Relaxed structures: TiTe2

In TiTe2, a fraction x of the Te atoms was replaced by S. Every composition used one cell of 9 atoms with 6 of these sites, and the atoms and the lattice relaxed.

TiTe2 (Cm), relaxed in rVV10 (our DFT code):
{"group": "Cm", "cell": {"a": 6.591, "b": 3.806, "c": 7.152, "beta": 107.84}, "sites": [["Te", "2a", 0.2468, 0, 0.7399], ["Te", "2a", 0.4203, 0, 0.2613], ["Ti", "2a", 0.4996, 0.5, 0.9989]]}

TiTe2 (Cm), relaxed in HSE06+D3(BJ) (our DFT code):
{"group": "Cm", "cell": {"a": 6.355, "b": 3.666, "c": 6.832, "beta": 107.91}, "sites": [["Te", "2a", 0.2451, 0, 0.7328], ["Te", "2a", 0.422, 0, 0.2685], ["Ti", "2a", 0.4996, 0.5, 0.9988]]}

Ti3Te4S2 (P1), relaxed in r2SCAN+D3(BJ) (our DFT code):
9
Lattice="-5.3861 -3.0988 -0.05 -5.386 3.1033 -0.2176 1.6542 -0.8643 -6.723" pbc="T T T"
Ti -5.532 -0.774 -6.891
Ti -2.007 -0.907 -6.77
S -3.762 0.209 -5.566
Te -5.538 -2.875 -5.102
Te -7.395 0.218 -5.037
Te -5.317 0.975 -2.101
Te -1.781 0.994 -1.819
S -3.56 -2.096 -1.358
Ti -5.313 3.057 -0.262

Ti3Te4S2 (P1), relaxed in HSE06+D3(BJ) (our DFT code):
9
Lattice="-5.2932 -3.0373 -0.0222 -5.2948 3.0442 -0.175 1.655 -0.8576 -6.4355" pbc="T T T"
Ti -5.41 -0.766 -6.556
Ti -1.939 -0.896 -6.45
S -3.662 0.194 -5.226
Te -5.389 -2.827 -4.784
Te -7.241 0.197 -4.721
Te -5.225 0.956 -2.033
Te -1.772 0.976 -1.794
S -3.507 -2.049 -1.355
Ti -5.226 2.998 -0.226

TiTeS (Cm), relaxed in rVV10 (our DFT code):
{"group": "Cm", "cell": {"a": 6.155, "b": 10.622, "c": 6.822, "beta": 100.09}, "sites": [["S", "2a", 0.0373, 0, 0.1837], ["S", "4b", 0.4564, 0.166, 0.7932], ["Te", "2a", 0.4419, 0.5, 0.6949], ["Te", "4b", 0.0576, 0.3331, 0.2863], ["Ti", "2a", 0.1634, 0.5, 0.9836], ["Ti", "4b", 0.1648, 0.1677, 0.9896]]}

TiTeS (Cm), relaxed in r2SCAN+D3(BJ) (our DFT code):
{"group": "Cm", "cell": {"a": 6.076, "b": 10.494, "c": 6.86, "beta": 101.22}, "sites": [["S", "2a", 0.0421, 0, 0.1857], ["S", "4b", 0.4527, 0.166, 0.7941], ["Te", "2a", 0.4361, 0.5, 0.7029], ["Te", "4b", 0.062, 0.3325, 0.2793], ["Ti", "2a", 0.1639, 0.5, 0.9868], ["Ti", "4b", 0.1643, 0.1672, 0.9891]]}

TiTeS (Cm), relaxed in SCAN+rVV10 (VASP):
{"group": "Cm", "cell": {"a": 6.073, "b": 10.491, "c": 6.933, "beta": 101.35}, "sites": [["S", "2a", 0.043, 0, 0.184], ["S", "4b", 0.4525, 0.1659, 0.7961], ["Te", "2a", 0.435, 0.5, 0.7055], ["Te", "4b", 0.0622, 0.3324, 0.2766], ["Ti", "2a", 0.1641, 0.5, 0.988], ["Ti", "4b", 0.1642, 0.1671, 0.9887]]}

TiTeS (Cm), relaxed in HSE06+D3(BJ) (our DFT code):
{"group": "Cm", "cell": {"a": 5.979, "b": 10.316, "c": 6.597, "beta": 102.44}, "sites": [["S", "2a", 0.2848, 0, 0.8038], ["S", "4b", 0.3873, 0.3346, 0.2165], ["Te", "2a", 0.4031, 0, 0.3044], ["Te", "4b", 0.2648, 0.3317, 0.7123], ["Ti", "2a", 0.1694, 0.5, 0.0124], ["Ti", "4b", 0.1691, 0.1675, 0.0108]]}

Ti3TeS5 (Cm), relaxed in r2SCAN+D3(BJ) (our DFT code):
{"group": "Cm", "cell": {"a": 5.869, "b": 10.165, "c": 6.499, "beta": 106.31}, "sites": [["S", "2a", 0.0688, 0, 0.2208], ["S", "4b", 0.0774, 0.3319, 0.2497], ["S", "4b", 0.4273, 0.1663, 0.7691], ["Te", "2a", 0.4102, 0.5, 0.704], ["Ti", "2a", 0.3503, 0, 0.0171], ["Ti", "4b", 0.3306, 0.3277, 0.0101]]}

Ti3TeS5 (Cm), relaxed in HSE06+D3(BJ) (our DFT code):
{"group": "Cm", "cell": {"a": 5.782, "b": 10.017, "c": 6.282, "beta": 106.89}, "sites": [["S", "2a", 0.074, 0, 0.2305], ["S", "4b", 0.0808, 0.3317, 0.257], ["S", "4b", 0.4234, 0.1664, 0.7608], ["Te", "2a", 0.4066, 0.5, 0.6981], ["Ti", "2a", 0.3492, 0, 0.0148], ["Ti", "4b", 0.3309, 0.3281, 0.0103]]}

TiS2 (Cm), relaxed in rVV10 (our DFT code):
{"group": "Cm", "cell": {"a": 5.841, "b": 3.372, "c": 6.271, "beta": 107.79}, "sites": [["S", "2a", 0.2501, 0, 0.7476], ["S", "2a", 0.4169, 0, 0.2533], ["Ti", "2a", 0.4997, 0.5, 0.9991]]}

TiS2 (Cm), relaxed in r2SCAN+D3(BJ) (our DFT code):
{"group": "Cm", "cell": {"a": 5.767, "b": 3.329, "c": 6.284, "beta": 107.81}, "sites": [["S", "2a", 0.2503, 0, 0.7507], ["S", "2a", 0.4166, 0, 0.25], ["Ti", "2a", 0.4998, 0.5, 0.9994]]}

TiS2 (Cm), relaxed in SCAN+rVV10 (VASP):
{"group": "Cm", "cell": {"a": 5.784, "b": 3.327, "c": 6.32, "beta": 107.73}, "sites": [["S", "2a", 0.2509, 0, 0.7524], ["S", "2a", 0.4152, 0, 0.2482], ["Ti", "2a", 0.0005, 0, 0.9994]]}

TiS2 (Cm), relaxed in HSE06+D3(BJ) (our DFT code):
{"group": "Cm", "cell": {"a": 5.687, "b": 3.285, "c": 6.096, "beta": 108.03}, "sites": [["S", "2a", 0.0817, 0.5, 0.7434], ["S", "2a", 0.2513, 0.5, 0.2558], ["Ti", "2a", 0.0003, 0, 0.0007]]}
